Relaxed structures from a DFT study of Zn on Si's site in Si2ON2 (Cmc21)

They can include metastable forms and reference structures, such as a clean host or a free molecule. Learned potentials proposed many of the starting structures, and made any amorphous part.

A periodic cell (N32O16Si31Zn, charge +2), relaxed in HSE06:
80
Lattice="8.8846 -5.5009 0 -8.8846 -5.5009 0 0 -5.5009 -9.712" pbc="T T T"
Si -2.874 -12.879 -9.707
O 4.412 -12.476 -9.67
Si 1.507 -10.078 -9.63
Si 7.274 -10.095 -9.63
O -0.042 -9.737 -9.6
O -4.444 -12.489 -9.503
O -0.133 -15.179 -9.157
N -2.648 -14.396 -8.959
N -1.935 -11.636 -8.968
N -2.554 -8.878 -8.973
N 1.93 -11.608 -8.934
N 6.857 -11.626 -8.948
N 2.436 -8.814 -8.91
N -6.152 -10.26 -8.818
N -6.58 -11.423 -8.703
Si 1.59 -11.9 -7.274
Si -1.555 -11.802 -7.292
Si -2.86 -9.069 -7.288
Si 5.999 -9.032 -7.268
Si -1.627 -6.298 -7.3
Si -6.024 -9.331 -7.173
Si 2.87 -9.096 -7.241
O -0.039 -6.719 -7.192
O 0.012 -12.169 -7.074
O -4.43 -9.502 -7.062
Si 1.509 -6.375 -7.1
O 4.434 -9.378 -7.001
N -6.414 -7.742 -6.622
N -2.508 -13.017 -6.532
N 1.989 -10.391 -6.535
N -1.886 -10.277 -6.543
N 6.953 -10.283 -6.526
N 2.466 -7.611 -6.466
N -2.536 -7.548 -6.541
N 1.872 -4.912 -6.346
Si 1.625 -10.238 -4.855
Si -1.505 -10.134 -4.866
Si -6.039 -7.55 -4.905
Si -2.891 -7.429 -4.865
Si 6.028 -7.347 -4.856
Si 2.915 -7.46 -4.818
Si -1.623 -4.642 -4.844
Si 1.5 -4.736 -4.715
O 0.073 -9.828 -4.609
O -4.483 -7.221 -4.649
O 4.449 -7.007 -4.593
O -0.051 -4.399 -4.468
N 1.908 -11.817 -4.201
N -1.908 -11.627 -4.098
N 2.616 -8.999 -4.138
N -2.425 -8.898 -4.093
N 6.373 -8.869 -4.116
N -2.041 -6.144 -4.105
N -6.386 -9.033 -4.033
N 1.892 -6.279 -4.046
Si 2.95 -9.195 -2.473
Si -7.293 -6.415 -2.507
Si -2.781 -9.067 -2.424
Si 1.447 -6.464 -2.447
Si -1.683 -6.274 -2.44
Si 7.383 -6.279 -2.43
Si 2.983 -3.674 -2.398
Si -2.834 -3.49 -2.443
O 0.036 -12.213 -2.194
O -4.345 -9.48 -2.169
O 4.495 -9.246 -2.116
O -0.101 -6.595 -2.147
N 2.038 -10.441 -1.866
N -6.413 -7.687 -1.669
N -2.533 -7.54 -1.669
N 6.437 -7.5 -1.686
N -1.989 -4.773 -1.686
N -1.8 -10.253 -1.646
N 2.299 -7.73 -1.609
N 2.237 -5.095 -1.495
Zn 0.944 -9.34 -0.83
Si 2.961 -6.627 -0.456
Si 2.928 -1.894 -0.055
Si -1.632 -4.621 -0.024
Si -2.864 -1.865 -0.041

A periodic cell (N32O16Si31Zn, charge -1, net moment 1 μB), relaxed in HSE06:
80
Lattice="8.8846 -5.5009 0 -8.8846 -5.5009 0 0 -5.5009 -9.712" pbc="T T T"
Si -2.947 -12.906 -9.704
Si 2.943 -12.944 -9.709
Si -1.568 -10.175 -9.688
Zn -7.426 -10.123 -9.701
Si 2.817 -7.451 -9.7
Si -2.843 -7.392 -9.702
O 4.495 -12.453 -9.573
Si 7.247 -10.098 -9.65
O -4.506 -12.514 -9.53
O 0.015 -9.881 -9.459
O -0.23 -15.04 -9.254
N 1.95 -11.726 -8.974
N 2.569 -9.016 -8.977
N 6.155 -8.936 -8.955
N -1.98 -11.683 -8.944
N 6.955 -11.664 -8.938
N -6.129 -8.899 -8.946
N -2.492 -8.916 -8.94
N 1.812 -6.378 -8.949
Si 1.581 -11.888 -7.306
Si -1.564 -11.84 -7.282
Si -5.94 -9.104 -7.316
Si -2.844 -9.073 -7.256
Si 2.848 -9.108 -7.284
Si 5.949 -9.066 -7.263
Si 1.549 -6.351 -7.315
Si -1.564 -6.295 -7.272
O 0.002 -12.187 -7.056
O -4.383 -9.421 -6.912
O 4.402 -9.397 -6.92
O -0.018 -6.599 -6.926
N -6.881 -10.353 -6.553
N -2.505 -13.06 -6.517
N 2.512 -13.107 -6.535
N 1.929 -10.365 -6.549
N -1.893 -10.316 -6.524
N 6.892 -10.301 -6.516
N -2.478 -7.557 -6.518
N 2.451 -7.611 -6.529
Si 1.588 -10.219 -4.878
Si -5.999 -7.472 -4.885
Si -2.857 -7.417 -4.851
Si 2.861 -7.444 -4.887
Si -1.565 -4.666 -4.862
Si 1.591 -4.706 -4.9
Si -1.551 -10.168 -4.848
Si 6.016 -7.415 -4.845
O 0.016 -4.371 -4.652
O 0.026 -9.878 -4.586
O -4.435 -7.129 -4.604
O 4.435 -7.128 -4.616
N 1.929 -11.75 -4.159
N -1.971 -11.66 -4.084
N -6.382 -8.97 -4.115
N 2.518 -8.964 -4.129
N -2.452 -8.914 -4.086
N 6.432 -8.911 -4.083
N -1.96 -6.162 -4.083
N 1.949 -6.208 -4.113
Si 2.942 -9.054 -2.475
Si -7.307 -6.413 -2.493
Si -2.859 -9.075 -2.419
Si 1.582 -6.355 -2.441
Si -1.568 -6.334 -2.415
Si 7.308 -6.299 -2.41
Si -2.816 -3.572 -2.414
Si 2.877 -3.616 -2.447
O 0.004 -12.118 -2.225
O -4.433 -9.415 -2.219
O 4.49 -9.407 -2.195
O 0.005 -6.671 -2.203
N 2.006 -10.364 -1.832
N -6.398 -7.611 -1.693
N -2.507 -7.563 -1.658
N 2.523 -7.588 -1.694
N 6.443 -7.576 -1.657
N -1.921 -4.823 -1.653
N 1.95 -4.848 -1.682
N -1.958 -10.311 -1.642
Si 1.593 -4.717 0.001

A periodic cell (N32O16Si31Zn, charge -2), relaxed in HSE06:
80
Lattice="8.8846 -5.5009 0 -8.8846 -5.5009 0 0 -5.5009 -9.712" pbc="T T T"
Si -2.955 -12.909 -9.707
Si -1.577 -10.17 -9.695
Si 1.595 -10.215 -9.71
Si 7.269 -10.088 -9.657
Si -2.847 -7.38 -9.706
Si 2.801 -7.439 -9.707
O 4.495 -12.432 -9.559
O -4.509 -12.513 -9.525
O 0.009 -9.884 -9.463
O -0.222 -15.011 -9.265
N 1.948 -11.723 -8.97
N 2.57 -9.014 -8.977
N 6.146 -8.941 -8.961
N -1.984 -11.681 -8.95
N 6.972 -11.661 -8.942
N -6.109 -8.891 -8.934
N -2.498 -8.911 -8.942
N 1.803 -6.378 -8.935
Si 1.587 -11.877 -7.299
Si -1.562 -11.836 -7.289
Si -5.941 -9.093 -7.309
Si -2.846 -9.068 -7.258
Si 2.842 -9.098 -7.283
Si 5.948 -9.065 -7.27
Si -1.555 -6.291 -7.273
Si 1.56 -6.346 -7.311
O 0.003 -12.181 -7.062
O -4.381 -9.412 -6.894
O 4.402 -9.392 -6.921
O -0.013 -6.589 -6.905
N -2.501 -13.059 -6.525
N 2.513 -13.099 -6.526
N 1.926 -10.354 -6.545
N -6.879 -10.345 -6.547
N -1.892 -10.312 -6.531
N 6.891 -10.299 -6.518
N -2.476 -7.552 -6.521
N 2.464 -7.599 -6.525
Si -1.54 -10.164 -4.852
Si 1.603 -10.205 -4.855
Si -6.016 -7.463 -4.87
Si -2.862 -7.418 -4.852
Si 2.878 -7.443 -4.879
Si 6.024 -7.404 -4.85
Si -1.57 -4.66 -4.861
Si 1.595 -4.706 -4.893
O 0.014 -4.376 -4.653
O 0.029 -9.851 -4.612
O -4.438 -7.135 -4.606
O 4.451 -7.084 -4.631
N 1.92 -11.749 -4.161
N 2.558 -8.954 -4.153
N -1.951 -11.658 -4.09
N -6.382 -8.971 -4.11
N -2.456 -8.917 -4.09
N 6.425 -8.905 -4.088
N -1.966 -6.16 -4.086
N 1.951 -6.207 -4.109
Si 2.866 -9.113 -2.454
Si -7.306 -6.33 -2.462
Si -2.861 -9.085 -2.42
Si 1.592 -6.362 -2.432
Si -1.574 -6.33 -2.415
Si 7.332 -6.315 -2.412
Si -2.854 -3.565 -2.418
Si 2.861 -3.593 -2.434
O 0 -12.202 -2.239
O -4.439 -9.408 -2.221
O 4.466 -9.382 -2.208
O 0.001 -6.651 -2.209
N 1.909 -10.325 -1.885
N -6.41 -7.603 -1.69
N -2.509 -7.567 -1.662
N 2.529 -7.583 -1.69
N 6.426 -7.572 -1.66
N -1.939 -4.818 -1.658
N 1.948 -4.847 -1.679
N -1.954 -10.321 -1.647
Si 2.942 -7.443 -0.001
Zn -7.39 -4.623 -0.016

A periodic cell (N32O16Si31Zn, charge -1, net moment 1 μB), relaxed in HSE06:
80
Lattice="8.8846 -5.5009 0 -8.8846 -5.5009 0 0 -5.5009 -9.712" pbc="T T T"
Si -2.928 -12.902 -9.707
Si -1.58 -10.168 -9.7
Si 7.237 -10.1 -9.664
O -4.496 -12.486 -9.505
O 4.48 -12.459 -9.549
O 0.003 -9.869 -9.461
O -0.251 -15.051 -9.23
N 1.95 -11.715 -8.967
N 6.941 -11.667 -8.954
N 2.519 -8.976 -8.966
N 6.138 -8.936 -8.967
N -1.973 -11.679 -8.948
N -6.143 -8.903 -8.924
N -2.502 -8.916 -8.945
N 1.911 -6.315 -8.922
Si 1.579 -11.871 -7.297
Si -1.56 -11.835 -7.284
Si -5.935 -9.075 -7.296
Si -2.84 -9.069 -7.26
Si 2.845 -9.102 -7.269
Si 5.955 -9.064 -7.272
Si -1.574 -6.294 -7.294
Si 1.577 -6.337 -7.226
O 0.003 -12.186 -7.057
O 0 -6.625 -7.037
O -4.381 -9.404 -6.9
O 4.403 -9.399 -6.941
N -2.502 -13.061 -6.526
N 2.514 -13.088 -6.526
N -6.87 -10.338 -6.535
N -1.894 -10.313 -6.528
N 1.918 -10.344 -6.545
N 6.902 -10.304 -6.527
N -2.46 -7.555 -6.518
N 2.485 -7.592 -6.513
Si 1.593 -10.2 -4.854
Si -6.007 -7.452 -4.87
Si -2.859 -7.416 -4.852
Si 2.897 -7.445 -4.854
Si -1.568 -4.664 -4.865
Si 1.598 -4.698 -4.871
Si -1.541 -10.163 -4.849
Si 6.035 -7.406 -4.848
O 0.018 -4.379 -4.665
O 0.026 -9.841 -4.604
O -4.435 -7.121 -4.609
O 4.462 -7.082 -4.619
N 1.918 -11.744 -4.16
N -1.94 -11.661 -4.09
N -6.377 -8.962 -4.111
N 2.557 -8.958 -4.149
N -2.464 -8.918 -4.092
N 6.43 -8.91 -4.094
N -1.956 -6.162 -4.091
N 1.954 -6.207 -4.107
Si 2.878 -9.118 -2.454
Si -7.317 -6.328 -2.472
Si -2.864 -9.078 -2.423
Si 1.585 -6.369 -2.429
Si -1.573 -6.327 -2.419
Si 7.327 -6.315 -2.411
Si -2.851 -3.567 -2.425
Si 2.862 -3.608 -2.442
O -0.001 -12.196 -2.211
O -4.443 -9.397 -2.204
O 4.471 -9.388 -2.209
O -0.001 -6.659 -2.203
N 1.93 -10.338 -1.873
N -1.96 -10.316 -1.653
N -6.421 -7.611 -1.691
N -2.514 -7.56 -1.663
N 2.517 -7.593 -1.688
N 6.419 -7.572 -1.667
N 1.948 -4.851 -1.678
N -1.936 -4.817 -1.662
Zn 1.443 -10.058 -0.051
Si 2.93 -7.447 -0.005
Si 1.574 -4.72 -0.005
Si 2.877 -1.986 -0.043
Si -2.862 -1.895 -0.004

A periodic cell (N32O16Si31Zn, net moment 2 μB), relaxed in HSE06:
80
Lattice="8.8846 -5.5009 0 -8.8846 -5.5009 0 0 -5.5009 -9.712" pbc="T T T"
Si -2.928 -12.897 -9.702
Si 2.94 -12.949 -9.708
Si -1.576 -10.171 -9.691
Si 7.215 -10.091 -9.67
Si -2.851 -7.395 -9.711
O 4.487 -12.463 -9.566
O -4.503 -12.48 -9.51
O 0.007 -9.873 -9.457
O -0.262 -15.015 -9.292
N 1.95 -11.724 -8.974
N 6.947 -11.658 -8.957
N 2.519 -8.984 -8.967
N 6.13 -8.931 -8.961
N -1.978 -11.677 -8.941
N -6.135 -8.916 -8.937
N -2.492 -8.912 -8.943
N 1.905 -6.317 -8.929
Si 1.571 -11.885 -7.306
Si -1.565 -11.838 -7.278
Si -5.922 -9.082 -7.303
Si -2.833 -9.069 -7.259
Si 2.847 -9.115 -7.271
Si 5.951 -9.065 -7.266
Si -1.58 -6.292 -7.295
Si 1.572 -6.341 -7.223
O -0.001 -12.196 -7.055
O -0.003 -6.624 -7.046
O -4.374 -9.411 -6.904
O 4.399 -9.407 -6.933
N 1.912 -10.355 -6.551
N -2.514 -13.059 -6.52
N 2.516 -13.094 -6.534
N -6.866 -10.34 -6.544
N -1.886 -10.312 -6.525
N 6.906 -10.301 -6.527
N -2.463 -7.553 -6.519
N 2.475 -7.604 -6.517
Si 1.575 -10.209 -4.877
Si -5.993 -7.457 -4.885
Si -2.855 -7.41 -4.853
Si 2.879 -7.439 -4.862
Si -1.565 -4.664 -4.866
Si 1.593 -4.693 -4.883
Si -1.553 -10.164 -4.846
Si 6.024 -7.414 -4.845
O 0.02 -4.369 -4.665
O 0.021 -9.862 -4.571
O -4.433 -7.112 -4.605
O 4.445 -7.12 -4.599
N 1.922 -11.744 -4.162
N -1.958 -11.662 -4.088
N -6.383 -8.957 -4.113
N 2.519 -8.961 -4.131
N -2.467 -8.913 -4.092
N 6.43 -8.914 -4.089
N -1.95 -6.161 -4.09
N 1.949 -6.202 -4.11
Si 2.946 -9.049 -2.481
Si -7.326 -6.408 -2.507
Si 2.867 -3.621 -2.451
Si -2.871 -9.065 -2.426
Si 1.571 -6.36 -2.437
Si -1.572 -6.331 -2.418
Si 7.292 -6.296 -2.413
Si -2.819 -3.575 -2.421
O -0.004 -12.092 -2.194
O -4.448 -9.39 -2.202
O 4.485 -9.416 -2.194
O -0.001 -6.674 -2.198
N 2.018 -10.37 -1.827
N -1.986 -10.31 -1.653
N -6.422 -7.608 -1.688
N -2.521 -7.554 -1.66
N 2.511 -7.595 -1.688
N 6.434 -7.579 -1.664
N -1.923 -4.821 -1.656
N 1.944 -4.848 -1.68
Zn 1.422 -10.057 0
Si 1.57 -4.727 -0.004
Si 2.88 -2 -0.028

A periodic cell (N32O16Si31Zn, charge +4), relaxed in HSE06:
80
Lattice="8.8846 -5.5009 0 -8.8846 -5.5009 0 0 -5.5009 -9.712" pbc="T T T"
Si 2.89 -12.881 -9.704
Si 1.57 -10.117 -9.668
O -0.091 -15.414 -9.631
N -6.444 -10.145 -9.578
O -4.382 -12.491 -9.546
O 0.005 -9.793 -9.473
O 4.448 -12.682 -9.426
N 7.006 -11.756 -9.075
N -2.626 -14.462 -8.999
N -1.859 -11.742 -8.988
N -2.504 -8.999 -8.995
N 1.968 -11.665 -8.938
N -6.681 -11.366 -8.948
N -6.286 -9.097 -8.901
N 2.441 -8.781 -8.93
O 0.089 -6.533 -7.352
Si -1.561 -6.32 -7.357
Si -1.537 -11.877 -7.303
Si 1.563 -11.765 -7.262
Si -2.795 -9.114 -7.309
Si 5.97 -9.085 -7.315
Si 2.852 -8.985 -7.257
Si 1.648 -6.14 -7.225
Si -5.933 -9.035 -7.121
O 0.035 -12.189 -7.004
O -4.389 -9.396 -7.016
O 4.397 -9.358 -7.015
N -2.503 -13.094 -6.558
N -1.896 -10.359 -6.564
N 6.899 -10.352 -6.586
N -2.396 -7.596 -6.58
N 2.564 -12.99 -6.539
N 1.912 -10.235 -6.524
N 2.514 -7.429 -6.538
N -6.925 -10.188 -6.389
Si -1.55 -10.208 -4.894
Si 1.539 -10.073 -4.853
Si -2.797 -7.463 -4.911
Si 6.007 -7.452 -4.896
Si -5.935 -7.262 -4.898
Si 2.882 -7.247 -4.886
Si -1.656 -4.701 -4.904
Si 1.451 -4.539 -4.755
O -0.008 -9.823 -4.559
O -4.383 -7.159 -4.63
O -0.108 -4.283 -4.605
O 4.449 -7.059 -4.549
N -1.895 -11.745 -4.16
N -2.487 -8.973 -4.171
N 1.984 -11.571 -4.106
N 6.293 -8.983 -4.138
N 2.474 -8.793 -4.137
N -1.916 -6.216 -4.141
N 1.995 -6.015 -4.048
N -6.728 -8.606 -3.899
Si -7.465 -7.085 -2.881
Si 3.142 -8.739 -2.626
Si -2.856 -9.095 -2.514
Si -1.556 -6.376 -2.468
Si 7.207 -6.362 -2.488
Si -2.836 -3.658 -2.459
Si 1.547 -6.275 -2.405
O -4.448 -9.41 -2.338
Si 2.9 -3.587 -2.338
O 0.019 -6.672 -2.197
O -4.456 -4.002 -2.167
O -0.012 -1.245 -2.17
N -2.043 -10.384 -1.741
N -2.469 -7.621 -1.715
N 2.515 -7.551 -1.657
N 6.345 -7.632 -1.718
N -1.923 -4.872 -1.698
N -6.416 -7.551 -1.631
N 1.966 -4.806 -1.614
Si 7.231 -4.606 -0.081
Zn 0.217 -0.765 -0.077
Si -2.824 -7.432 -0.045
Si -5.913 -7.346 -0.019
Si -1.548 -4.725 -0.022
Si -2.873 -2.007 -0.036

A periodic cell (N32O16Si31Zn, charge +1, net moment 3 μB), relaxed in HSE06:
80
Lattice="8.8846 -5.5009 0 -8.8846 -5.5009 0 0 -5.5009 -9.712" pbc="T T T"
Si -2.92 -12.901 -9.705
Si -1.567 -10.189 -9.703
Si 7.228 -10.09 -9.673
O 4.5 -12.565 -9.527
O -4.497 -12.489 -9.499
O 0.01 -9.878 -9.455
O -0.237 -15.015 -9.285
N 1.952 -11.72 -8.965
N 6.95 -11.656 -8.959
N 2.523 -8.991 -8.966
N -2.463 -8.922 -8.953
N 6.155 -8.931 -8.96
N 2.641 -14.36 -8.907
N -1.971 -11.684 -8.942
N 1.936 -6.316 -8.916
Si 1.564 -11.859 -7.286
Si -1.57 -11.841 -7.277
Si -2.813 -9.073 -7.279
Si 2.856 -9.109 -7.271
Si 5.956 -9.068 -7.266
Si -1.585 -6.296 -7.291
Si -5.946 -9.084 -7.21
Si 1.564 -6.355 -7.216
O 0.001 -12.191 -7.057
O -0.006 -6.636 -7.054
O -4.39 -9.435 -7.047
O 4.403 -9.416 -6.946
N -2.513 -13.063 -6.52
N 2.508 -13.086 -6.527
N -6.897 -10.338 -6.531
N -1.902 -10.316 -6.523
N 1.913 -10.341 -6.544
N 6.908 -10.306 -6.528
N -2.48 -7.56 -6.528
N 2.489 -7.596 -6.516
Si 1.569 -10.193 -4.871
Si -5.997 -7.442 -4.866
Si -2.858 -7.416 -4.855
Si 2.891 -7.427 -4.862
Si -1.58 -4.667 -4.863
Si 1.567 -4.685 -4.858
Si -1.557 -10.165 -4.846
Si 6.027 -7.413 -4.845
O 0.017 -9.846 -4.574
O -4.437 -7.108 -4.614
O 4.45 -7.1 -4.591
O 0.002 -4.356 -4.646
N 1.915 -11.732 -4.16
N -1.943 -11.668 -4.09
N -6.383 -8.951 -4.114
N -2.483 -8.921 -4.098
N 2.525 -8.949 -4.133
N 6.409 -8.92 -4.091
N -1.949 -6.171 -4.095
N 1.942 -6.199 -4.115
Si 2.959 -9.044 -2.495
Si -7.323 -6.41 -2.507
Si 2.875 -3.624 -2.45
Si -2.873 -9.068 -2.428
Si 1.554 -6.353 -2.449
Si -1.578 -6.338 -2.424
Si 7.302 -6.291 -2.415
Si -2.814 -3.577 -2.42
O 0.005 -12.08 -2.173
O -4.447 -9.403 -2.191
O 4.486 -9.404 -2.157
O -0.005 -6.684 -2.192
N 2.044 -10.371 -1.83
N -1.974 -10.304 -1.653
N -6.417 -7.609 -1.688
N -2.525 -7.558 -1.663
N 2.511 -7.587 -1.695
N 6.44 -7.574 -1.67
N 1.947 -4.853 -1.68
N -1.919 -4.826 -1.663
Zn 1.395 -10.121 -0.041
Si 2.945 -7.354 -0.044
Si 1.564 -4.711 -0.01
Si 2.892 -2.013 -0.03
Si -2.807 -1.911 -0.004

A periodic cell (N32O16Si31Zn, charge +3, net moment 1 μB), relaxed in HSE06:
80
Lattice="8.8846 -5.5009 0 -8.8846 -5.5009 0 0 -5.5009 -9.712" pbc="T T T"
Si 2.886 -12.934 -9.658
N -6.329 -10.16 -9.665
Si 1.575 -10.134 -9.657
Si 2.954 -7.339 -9.709
O -0.16 -15.278 -9.62
O -4.393 -12.48 -9.551
O 4.459 -12.617 -9.473
O 0.004 -9.817 -9.463
N 7.015 -11.74 -9.068
N -1.868 -11.746 -8.987
N -6.745 -11.412 -8.983
N -2.515 -8.993 -8.989
N 6.185 -8.966 -8.997
N 1.974 -11.665 -8.929
N -6.3 -9.032 -8.897
N 2.452 -8.801 -8.932
Si -1.552 -6.313 -7.357
Si -1.537 -11.88 -7.305
Si 1.565 -11.781 -7.263
Si -2.81 -9.112 -7.3
Si 5.944 -9.087 -7.307
Si 2.835 -8.989 -7.255
Si 1.638 -6.149 -7.254
Si -5.933 -9.038 -7.197
O 0.072 -6.522 -7.244
O 0.031 -12.199 -6.996
O -4.383 -9.393 -6.955
O 4.378 -9.362 -6.976
N -2.512 -13.093 -6.561
N -1.887 -10.358 -6.567
N 6.883 -10.346 -6.583
N -2.398 -7.591 -6.583
N 2.572 -12.997 -6.543
N 1.898 -10.242 -6.522
N 2.501 -7.442 -6.528
N -6.899 -10.204 -6.411
Si -1.548 -10.211 -4.897
Si 1.546 -10.088 -4.85
Si -2.791 -7.463 -4.916
Si 6.006 -7.454 -4.897
Si -5.927 -7.282 -4.911
Si 2.878 -7.267 -4.876
Si -1.646 -4.702 -4.909
Si 1.471 -4.557 -4.786
O -4.376 -7.17 -4.619
O 4.451 -7.067 -4.564
O -0.092 -4.3 -4.625
O -0.004 -9.85 -4.545
N -1.895 -11.746 -4.158
N -2.474 -8.97 -4.168
N 1.999 -11.585 -4.108
N 6.313 -8.978 -4.137
N 2.467 -8.814 -4.113
N -1.915 -6.214 -4.138
N 1.999 -6.027 -4.044
N -6.729 -8.619 -3.906
Si -7.445 -7.1 -2.885
Si 3.105 -8.782 -2.574
Si -2.859 -9.099 -2.514
Si -1.556 -6.379 -2.464
Si 7.211 -6.361 -2.484
Si -2.828 -3.656 -2.458
O -4.451 -9.424 -2.361
Si 1.556 -6.29 -2.396
Si 2.894 -3.601 -2.341
O 0.01 -12.199 -2.186
O 0.02 -6.679 -2.204
O -4.441 -3.995 -2.186
N -2.061 -10.392 -1.732
N -2.48 -7.622 -1.716
N 6.376 -7.639 -1.711
N -1.918 -4.874 -1.694
N -6.407 -7.569 -1.628
N 2.512 -7.558 -1.636
N 1.957 -4.813 -1.611
Zn 0.354 -0.547 -0.195
Si 7.185 -4.604 -0.06
Si -2.846 -7.431 -0.043
Si -1.554 -4.722 -0.013
Si -2.869 -1.988 -0.03

A periodic cell (N32O16Si31Zn, charge +4), relaxed in DD-RSH-CAM:
80
Lattice="8.8846 -5.5009 0 -8.8846 -5.5009 0 0 -5.5009 -9.712" pbc="T T T"
O -0.106 -15.46 -9.668
Si 2.893 -12.903 -9.709
Si 1.578 -10.138 -9.664
O -4.388 -12.56 -9.585
O 4.447 -12.745 -9.471
N -6.426 -10.164 -9.546
O 0.013 -9.866 -9.499
N 6.973 -11.743 -9.057
N -2.593 -14.451 -8.987
N -1.903 -11.727 -8.971
N -2.46 -8.98 -8.979
N 2 -11.677 -8.926
N -6.655 -11.367 -8.926
N -6.292 -9.116 -8.889
N 2.413 -8.781 -8.921
O 0.088 -6.47 -7.392
Si -1.564 -6.302 -7.351
Si -1.546 -11.859 -7.298
Si 1.567 -11.763 -7.258
Si -2.787 -9.096 -7.304
Si 5.977 -9.068 -7.313
Si 2.85 -8.983 -7.258
Si 1.649 -6.137 -7.219
Si -5.929 -9.037 -7.119
O 0.029 -12.119 -7.041
O -4.381 -9.329 -7.046
O 4.401 -9.286 -7.048
N 6.876 -10.347 -6.572
N -2.366 -7.59 -6.566
N -2.476 -13.093 -6.545
N 2.523 -13.011 -6.529
N -1.929 -10.356 -6.548
N 1.952 -10.248 -6.511
N 2.473 -7.444 -6.526
N -6.888 -10.205 -6.372
Si -1.557 -10.206 -4.889
Si 1.543 -10.095 -4.851
Si -2.798 -7.46 -4.906
Si 6.013 -7.452 -4.892
Si -5.944 -7.28 -4.899
Si 2.875 -7.263 -4.888
Si -1.653 -4.703 -4.898
O -4.393 -7.223 -4.675
Si 1.464 -4.553 -4.75
O -0.004 -9.887 -4.598
O 4.441 -7.129 -4.579
O -0.093 -4.359 -4.64
N -2.451 -8.954 -4.153
N -1.937 -11.724 -4.146
N 1.999 -11.586 -4.098
N 6.346 -8.962 -4.124
N 2.447 -8.798 -4.131
N -1.96 -6.2 -4.123
N 2.024 -6.018 -4.037
N -6.746 -8.606 -3.883
Si -7.483 -7.08 -2.878
Si 3.141 -8.716 -2.639
Si -2.852 -9.078 -2.507
Si -1.559 -6.357 -2.461
Si 7.197 -6.352 -2.484
Si -2.825 -3.643 -2.455
O -4.448 -9.32 -2.359
Si 1.555 -6.263 -2.402
Si 2.897 -3.574 -2.331
O -0.028 -12.22 -2.204
O 4.443 -9.439 -2.203
O 0.021 -6.599 -2.231
N -2.082 -10.386 -1.728
N -2.432 -7.619 -1.702
N 2.491 -7.56 -1.656
N 6.377 -7.634 -1.702
N -1.949 -4.868 -1.682
N -6.461 -7.558 -1.613
N 2.002 -4.813 -1.6
Si 7.222 -4.614 -0.079
Zn 0.212 -0.798 -0.062
Si -2.822 -7.436 -0.043
Si -1.551 -4.73 -0.015
Si -2.866 -2.007 -0.031
Si 2.965 -1.857 -0.016

A periodic cell (N32O16Si31Zn, charge +3, net moment 1 μB), relaxed in DD-RSH-CAM:
80
Lattice="8.8846 -5.5009 0 -8.8846 -5.5009 0 0 -5.5009 -9.712" pbc="T T T"
O -0.176 -15.327 -9.66
Si 2.884 -12.969 -9.664
Si 1.587 -10.16 -9.657
Si 2.943 -7.359 -9.709
O -4.405 -12.55 -9.593
N -6.324 -10.183 -9.627
O 4.454 -12.695 -9.517
O 0.016 -9.894 -9.493
N -1.916 -11.726 -8.968
N 6.973 -11.725 -9.045
N -6.725 -11.427 -8.957
N -2.462 -8.971 -8.972
N 6.227 -8.95 -8.98
N 2.009 -11.682 -8.92
N -6.317 -9.048 -8.876
N 2.426 -8.81 -8.921
Si -1.546 -11.859 -7.299
Si 1.57 -11.784 -7.263
Si -2.798 -9.092 -7.295
Si 5.952 -9.067 -7.302
Si 2.834 -8.99 -7.254
O 0.064 -6.451 -7.284
Si -1.56 -6.296 -7.347
Si -5.927 -9.041 -7.192
Si 1.634 -6.143 -7.246
O 0.025 -12.127 -7.038
O -4.371 -9.328 -6.988
O 4.384 -9.287 -7.006
N 6.854 -10.342 -6.566
N -2.37 -7.585 -6.562
N -2.48 -13.09 -6.544
N 2.527 -13.022 -6.53
N -1.918 -10.352 -6.548
N 1.942 -10.261 -6.51
N 2.453 -7.457 -6.524
N -6.855 -10.223 -6.39
Si -1.552 -10.207 -4.889
Si -2.797 -7.46 -4.906
Si 6.012 -7.452 -4.891
Si -5.938 -7.302 -4.911
Si 2.869 -7.279 -4.89
Si -1.644 -4.703 -4.901
Si 1.553 -10.11 -4.85
Si 1.482 -4.574 -4.78
O -4.39 -7.231 -4.662
O -0.079 -4.376 -4.661
O 0.003 -9.908 -4.586
O 4.441 -7.138 -4.595
N -1.942 -11.721 -4.142
N 2.013 -11.601 -4.104
N -2.435 -8.95 -4.147
N 6.369 -8.955 -4.12
N 2.45 -8.816 -4.118
N -1.964 -6.196 -4.118
N 2.028 -6.032 -4.035
N -6.745 -8.624 -3.89
Si -7.464 -7.096 -2.885
Si 3.122 -8.741 -2.609
Si -2.855 -9.078 -2.505
Si -1.559 -6.358 -2.456
Si 7.204 -6.348 -2.479
Si -2.812 -3.635 -2.451
O -4.45 -9.328 -2.378
Si 1.563 -6.283 -2.396
Si 2.892 -3.589 -2.331
O -0.002 -12.173 -2.218
O 4.459 -9.427 -2.224
O 0.021 -6.606 -2.237
N -2.1 -10.392 -1.723
N -2.44 -7.619 -1.698
N 6.408 -7.635 -1.695
N -1.944 -4.869 -1.677
N -6.458 -7.579 -1.613
N 2.483 -7.575 -1.639
N 2 -4.827 -1.601
Zn 0.358 -0.577 -0.177
Si 7.176 -4.611 -0.06
Si -2.845 -7.432 -0.038
Si -1.553 -4.725 -0.006
Si -2.864 -1.99 -0.024
